Relaxed structures: TiTaNbC3

In TiTaNbC3, a fraction x of the Nb atoms was replaced by V. Every composition used one cell of 12 atoms with 2 of these sites, and the atoms and the lattice relaxed.

Ti2Ta2NbVC6 (Amm2), relaxed in PBEsol (VASP):
{"group": "Amm2", "cell": {"a": 4.358, "b": 4.359, "c": 13.049}, "sites": [["C", "2a", 0, 0, 0.1678], ["C", "2a", 0, 0, 0.4965], ["C", "2a", 0, 0, 0.835], ["C", "2b", 0.5, 0, 0.0001], ["C", "2b", 0.5, 0, 0.3353], ["C", "2b", 0.5, 0, 0.6646], ["Nb", "2b", 0.5, 0, 0.8363], ["Ta", "2a", 0, 0, 0.6646], ["Ta", "2b", 0.5, 0, 0.1654], ["Ti", "2a", 0, 0, 0.9974], ["Ti", "2b", 0.5, 0, 0.4979], ["V", "2a", 0, 0, 0.3391]]}

TiTaVC3 (I4mm), relaxed in r2SCAN (VASP):
{"group": "I4mm", "cell": {"a": 3.069, "c": 12.961}, "sites": [["C", "2a", 0, 0, 0.165], ["C", "2a", 0, 0, 0.5038], ["C", "2a", 0, 0, 0.8316], ["Ta", "2a", 0, 0, 0.3331], ["Ti", "2a", 0, 0, 0.0045], ["V", "2a", 0, 0, 0.6621]]}
